Orthorhombic La6PtZn5 from first principles

The starting structure is a calculated one from the Alexandria database (agm006070498).

Our DFT code relaxed the cell in r2SCAN, with our DFT code's soft PAW datasets, plane waves to 500 eV, Gaussian smearing of 0.1 eV. That geometry also served for the hybrid HSE06 (our DFT code). A copy was also relaxed with PBEsol (our DFT code) and the machine-learned potential SevenNet-0.

Computing times, on virtual CPUs of a shared AMD EPYC server
Method | k-points | One run
r2SCAN (our DFT code) | 7×7×5 | 1.9 min on 2 CPUs
r2SCAN (VASP) | 7×7×5 | not given
PBEsol (our DFT code) | 7×7×5 | 2.3 min on 1 CPU
r2SCAN+rVV10 (our DFT code) | 7×7×5 | 91 s on 4 CPUs
HSE06 (our DFT code) | 7×7×5 | 71 s on 16 CPUs
SevenNet-0 | n/a | under 1 s on 1 CPU
One run is the wall time to compute the 12-atom cell from scratch, at fixed geometry with those k-points, plus any analysis of its bands, orbitals and charges, which differs between methods.

HSE06 tends to make a metal's bands too wide and its moments too large, so a GGA is often nearer to measurement. The density of states is a broadened average over interpolated bands, and can be 20% or more from the value at the Fermi level itself.

The crystal is orthorhombic (Cmmm). Its primitive cell in POSCAR format:
La6PtZn5
1.0
2.641 -7.9364 0
2.641 7.9364 0
0 0 7.4621
Zn La Pt
5 6 1
Direct
0.5 0.5 0.5
0.821 0.179 0
0.179 0.821 0
0.8264 0.1736 0.5
0.1736 0.8264 0.5
0 0 0.2401
0 0 0.7599
0.6609 0.3391 0.2476
0.3391 0.6609 0.7524
0.3391 0.6609 0.2476
0.6609 0.3391 0.7524
0.5 0.5 0

Formation energy (eV/atom): r2SCAN gives −0.471, PBEsol gives −0.396, SevenNet-0 gives −0.468
Volume per atom (Å³): r2SCAN gives 26.07, PBEsol gives 24.86, SevenNet-0 gives 26.27
Bulk modulus (GPa): PBEsol gives 59, SevenNet-0 gives 56
Density of states within 0.4 eV of E_F (states/eV per atom): r2SCAN gives 0.79, HSE06 gives 0.66, PBEsol gives 0.86
Shear modulus (GPa): PBEsol gives 23, SevenNet-0 gives 12
Debye temperature from elasticity (K): PBEsol gives 200, SevenNet-0 gives 148
Highest phonon at Γ (cm⁻¹): PBEsol gives 142, SevenNet-0 gives 127

It has no band gap in r2SCAN. It has none in HSE06 either.

At 0 K, PBEsol finds no imaginary vibration at the zone centre.